Relaxed structures: Ru4NiSi5

In Ru4NiSi5, every Si atom was replaced by Al or Ge. Each began in the structure of Ru4NiSi5, and the atoms and the lattice relaxed within its symmetry.

Ru4NiSi5 (C2/m), relaxed in N12 (VASP):
{"group": "C2/m", "cell": {"a": 12.206, "b": 4.123, "c": 5.08, "beta": 105.11}, "sites": [["Ni", "2b", 0, 0.5, 0], ["Ru", "4i", 0.1015, 0, 0.407], ["Ru", "4i", 0.1987, 0.5, 0.8047], ["Si", "2d", 0, 0.5, 0.5], ["Si", "4i", 0.096, 0, 0.9064], ["Si", "4i", 0.1967, 0.5, 0.293]]}

Ru4NiSi5 (C2/m), relaxed in HSE06 (our DFT code):
{"group": "C2/m", "cell": {"a": 12.058, "b": 4.093, "c": 5.051, "beta": 104.79}, "sites": [["Ni", "2b", 0, 0.5, 0], ["Ru", "4i", 0.1029, 0, 0.4127], ["Ru", "4i", 0.199, 0.5, 0.8065], ["Si", "2d", 0, 0.5, 0.5], ["Si", "4i", 0.0953, 0, 0.9086], ["Si", "4i", 0.1965, 0.5, 0.294]]}

Ru4NiAl5 (C2/m), relaxed in N12 (VASP):
{"group": "C2/m", "cell": {"a": 12.52, "b": 4.175, "c": 5.105, "beta": 105.87}, "sites": [["Al", "2d", 0, 0.5, 0.5], ["Al", "4i", 0.1015, 0, 0.8964], ["Al", "4i", 0.2014, 0.5, 0.3015], ["Ni", "2b", 0, 0.5, 0], ["Ru", "4i", 0.0966, 0, 0.3836], ["Ru", "4i", 0.1962, 0.5, 0.7997]]}

Ru4NiAl5 (C2/m), relaxed in HSE06 (our DFT code):
{"group": "C2/m", "cell": {"a": 12.544, "b": 4.176, "c": 5.103, "beta": 105.9}, "sites": [["Al", "2d", 0, 0.5, 0.5], ["Al", "4i", 0.1034, 0, 0.8938], ["Al", "4i", 0.2031, 0.5, 0.3047], ["Ni", "2b", 0, 0.5, 0], ["Ru", "4i", 0.0958, 0, 0.3815], ["Ru", "4i", 0.1967, 0.5, 0.7997]]}

Ru4NiGe5 (C2/m), relaxed in N12 (VASP):
{"group": "C2/m", "cell": {"a": 12.6, "b": 4.243, "c": 5.19, "beta": 105.54}, "sites": [["Ge", "2d", 0, 0.5, 0.5], ["Ge", "4i", 0.0974, 0, 0.9043], ["Ge", "4i", 0.1973, 0.5, 0.2954], ["Ni", "2b", 0, 0.5, 0], ["Ru", "4i", 0.1006, 0, 0.4066], ["Ru", "4i", 0.2007, 0.5, 0.8027]]}

Ru4NiGe5 (C2/m), relaxed in HSE06 (our DFT code):
{"group": "C2/m", "cell": {"a": 12.271, "b": 4.246, "c": 5.361, "beta": 106.81}, "sites": [["Ge", "2d", 0, 0.5, 0.5], ["Ge", "4i", 0.0958, 0, 0.8997], ["Ge", "4i", 0.1947, 0.5, 0.29], ["Ni", "2b", 0, 0.5, 0], ["Ru", "4i", 0.1041, 0, 0.4168], ["Ru", "4i", 0.2016, 0.5, 0.8083]]}

Ru4NiAl5 (C2/m), held on the lattice of Ru4NiSi5, relaxed in PBEsol (our DFT code):
{"group": "C2/m", "cell": {"a": 12.149, "b": 4.109, "c": 5.036, "beta": 105.02}, "sites": [["Al", "2d", 0, 0.5, 0.5], ["Al", "4i", 0.1007, 0, 0.8993], ["Al", "4i", 0.2005, 0.5, 0.3005], ["Ni", "2b", 0, 0.5, 0], ["Ru", "4i", 0.0974, 0, 0.3901], ["Ru", "4i", 0.1975, 0.5, 0.8003]]}

Ru4NiAl5 (C2/m), held on the lattice of Ru4NiSi5, relaxed in N12 (VASP):
{"group": "C2/m", "cell": {"a": 12.208, "b": 4.122, "c": 5.08, "beta": 105.12}, "sites": [["Al", "2d", 0, 0.5, 0.5], ["Al", "4i", 0.1008, 0, 0.8984], ["Al", "4i", 0.2008, 0.5, 0.3009], ["Ni", "2b", 0, 0.5, 0], ["Ru", "4i", 0.097, 0, 0.386], ["Ru", "4i", 0.1962, 0.5, 0.8004]]}

Ru4NiAl5 (C2/m), held on the lattice of Ru4NiSi5, relaxed in r2SCAN (our DFT code):
{"group": "C2/m", "cell": {"a": 12.145, "b": 4.114, "c": 5.046, "beta": 105.01}, "sites": [["Al", "2d", 0, 0.5, 0.5], ["Al", "4i", 0.1011, 0, 0.8984], ["Al", "4i", 0.2011, 0.5, 0.3015], ["Ni", "2b", 0, 0.5, 0], ["Ru", "4i", 0.0971, 0, 0.3876], ["Ru", "4i", 0.1969, 0.5, 0.8006]]}

Ru4NiAl5 (C2/m), held on the lattice of Ru4NiSi5, relaxed in HSE06 (our DFT code):
{"group": "C2/m", "cell": {"a": 12.065, "b": 4.094, "c": 5.046, "beta": 104.77}, "sites": [["Al", "2d", 0, 0.5, 0.5], ["Al", "4i", 0.1019, 0, 0.8969], ["Al", "4i", 0.2024, 0.5, 0.3039], ["Ni", "2b", 0, 0.5, 0], ["Ru", "4i", 0.0965, 0, 0.3843], ["Ru", "4i", 0.1962, 0.5, 0.8009]]}
